Computed properties of P2Se3 (P21/m)

This crystal was built from Bi2Se3 (P21/m) by replacing Bi by P.

The DFT code relaxed the cell in PBEsol, with the DFT code's soft PAW datasets, plane waves to 420 eV, Gaussian smearing of 0.02 eV. A copy was also relaxed with the machine-learned potential PET-OMAD-S and r2SCAN+rVV10.

Computing times, on virtual CPUs of a shared AMD EPYC server
Method | k-points | One run
PBEsol | 5×8×3 | 59 s on 1 CPU
r2SCAN+rVV10 | 5×8×3 | 41 s on 1 CPU
PET-OMAD-S | n/a | under 1 s on 1 CPU
One run is the wall time to compute the 10-atom cell from scratch, at fixed geometry with those k-points, plus any analysis of its bands, orbitals and charges, which differs between methods.

The formation energy's elemental references include orthorhombic P.

The crystal is monoclinic (P21/m). Its primitive cell in POSCAR format:
P2Se3
1.0
6.604 0 -0.0328
0 3.572 0
-0.1489 0 9.1588
Se P
6 4
Direct
0.0718 0.75 0.6753
0.9282 0.25 0.3247
0.4027 0.75 0.3206
0.5973 0.25 0.6794
0.7637 0.75 0.0023
0.2363 0.25 0.9977
0.0784 0.75 0.1476
0.9216 0.25 0.8524
0.763 0.75 0.547
0.237 0.25 0.453

Band gap (eV): r2SCAN+rVV10 gives 0.17
Formation energy (eV/atom): PBEsol gives −0.024, PET-OMAD-S gives −0.027, r2SCAN+rVV10 gives 0.022
Volume per atom (Å³): PBEsol gives 21.60, PET-OMAD-S gives 21.32, r2SCAN+rVV10 gives 23.19
Bulk modulus (GPa): PBEsol gives 24, PET-OMAD-S gives 19
Shear modulus (GPa): PBEsol gives 19, PET-OMAD-S gives 15
Debye temperature from elasticity (K): PBEsol gives 241, PET-OMAD-S gives 210
Highest TO phonon at Γ (cm⁻¹): PBEsol gives 360, PET-OMAD-S gives 357

At 0 K, PBEsol finds no imaginary vibration at the zone centre.